Monoclinic HfPt2Ge3 from first principles

The starting structure is that of PtGe2 (Pnnm), with 1/4 of the Ge replaced by Hf in one ordered arrangement. Relaxed with PBEsol (GPAW) in place of PBEsol (our DFT code), this cell has proportions that differ by 5%, so its geometry is uncertain.

Our DFT code relaxed the cell in r2SCAN, with our DFT code's soft PAW datasets, plane waves to 500 eV, Gaussian smearing of 0.1 eV. A copy was also relaxed with the hybrid HSE06 (our DFT code).

Computing times, on virtual CPUs of a shared AMD EPYC server
Method | k-points | One run
r2SCAN (our DFT code) | 9×9×6 | 2.5 min on 1 CPU
r2SCAN+SOC (our DFT code) | 9×9×6 | 2.3 min on 4 CPUs
MS-PBEl (VASP) | 9×9×6 | not given
HSE06 (our DFT code) | 7×7×5 | 90 s on 4 CPUs
HSE03 (our DFT code) | 7×7×5 | 94 s on 4 CPUs
One run is the wall time to compute the 6-atom cell from scratch, at fixed geometry with those k-points, plus any analysis of its bands, orbitals and charges, which differs between methods.

The plasma energy is the unscreened one, from the bands' slopes on the Fermi surface, which was sampled on a fine grid of its own, and not on the k-mesh. It is not the plasmon's energy, which is shifted by transitions between bands. Among metals that have been measured, Drude fits to optical data mostly come within 10% of such values for simple and noble metals. They are up to about 40% lower for transition metals and their compounds, and lower still for strongly correlated ones. The mean over directions is a root mean square. Spin-orbit coupling can matter with Hf and Pt: in tests on metals with 5d elements, it lowered the plasma energy by 5% typically and 17% at most. The product ρλ of resistivity and mean free path follows from the Fermi surface alone, which was sampled on a fine grid of its own, and not on the k-mesh. It assumes one mean free path λ for all electrons, and gives neither ρ nor λ by itself. The smaller it is, the less resistivity a thin film's or wire's surfaces add. As a guide to real films it is rough: among metals that have been measured, fits to resistivity against thickness match it for some, and are larger for most, at times tenfold. The mean over directions is a harmonic one. Spin-orbit coupling can matter with Hf and Pt: in tests on W and Pt, it raised ρλ by 10 to 25%. HSE06 tends to make a metal's bands too wide and its moments too large, so a GGA is often nearer to measurement.

data_HfPt2Ge3
_symmetry_space_group_name_H-M 'Pm'
_symmetry_Int_Tables_number 6
_cell_length_a 4.574
_cell_length_b 4.03
_cell_length_c 6.238
_cell_angle_alpha 90
_cell_angle_beta 91.17
_cell_angle_gamma 90
loop_
_atom_site_label
_atom_site_fract_x
_atom_site_fract_y
_atom_site_fract_z
Ge1 0.3204 0 0.3247
Ge2 0.2296 0.5 0.879
Ge3 0.6649 0.5 0.1324
Hf1 0.8658 0 0.6063
Pt1 0.955 0 0.0259
Pt2 0.4643 0.5 0.5316

At 0 K, PBEsol in our DFT code finds an imaginary vibration in a supercell of 108 atoms, which may only come from too few k-points.

Formation energy (eV/atom): r2SCAN gives −0.349, HSE06 gives −0.404
Volume per atom (Å³): r2SCAN gives 19.16, HSE06 gives 19.00
Drude plasma energy (mean over directions), in eV: r2SCAN gives 3.53
Resistivity times mean free path, ρλ (mean over directions), in 10⁻¹⁶ Ω m²: r2SCAN gives 18.8

It has no band gap in r2SCAN. It has none in HSE06 or HSE03 either.